Mo3InC2 (P63/mmc)

Mo3InC2 was modelled from Nb3GaC2 (P63/mmc) by replacing Nb by Mo, then replacing Ga by In.

The geometry is from r2SCAN (our DFT code, 500 eV cutoff) under symmetry constraints. Values from the hybrid HSE06 (our DFT code) and PBEsol (our DFT code) follow a separate relaxation.

Computing times, on virtual CPUs of a shared AMD EPYC server
Method | k-points | One run
r2SCAN (our DFT code) | 13×13×2 | 51 s on 1 CPU
r2SCAN (VASP) | 13×13×2 | not given
PBEsol (our DFT code) | 13×13×2 | 35 s on 1 CPU
TPSS (VASP) | 13×13×2 | not given
HSE06 (our DFT code) | 12×12×2 | 35 s on 8 CPUs
One run is the wall time to compute the 12-atom cell from scratch, at fixed geometry with those k-points, plus any analysis of its bands, orbitals and charges, which differs between methods.

r2SCAN: This metal's shear constants change too much with the k-mesh or smearing to give. The formation energy's elemental references include diamond-cubic C. HSE06 tends to make a metal's bands too wide and its moments too large, so a GGA is often nearer to measurement. The density of states is a broadened average over interpolated bands, and can be 20% or more from the value at the Fermi level itself.

data_Mo3InC2
_symmetry_space_group_name_H-M 'P63/mmc'
_symmetry_Int_Tables_number 194
_cell_length_a 3.103
_cell_length_b 3.103
_cell_length_c 19.043
_cell_angle_alpha 90
_cell_angle_beta 90
_cell_angle_gamma 120
loop_
_atom_site_label
_atom_site_fract_x
_atom_site_fract_y
_atom_site_fract_z
C1 0.6667 0.3333 0.068
In1 0 0 0.25
Mo1 0 0 0
Mo2 0.3333 0.6667 0.1242

Property | Method and value
Formation energy (eV/atom) | r2SCAN gives −0.008, HSE06 gives 0.048, PBEsol gives −0.034
Volume per atom (Å³) | r2SCAN gives 13.23, HSE06 gives 13.00, PBEsol gives 12.96
Bulk modulus (GPa) | r2SCAN gives 210, HSE06 gives 219, PBEsol gives 220
Density of states within 0.4 eV of E_F (states/eV per atom) | r2SCAN gives 0.67, HSE06 gives 0.56, PBEsol gives 0.67
Shear modulus (GPa) | PBEsol gives 96
Debye temperature from elasticity (K) | PBEsol gives 460

It has no band gap in r2SCAN, and the states at the Fermi level are mainly Mo d. It has none in HSE06 either.

At 0 K, PBEsol finds no imaginary vibration at the zone centre.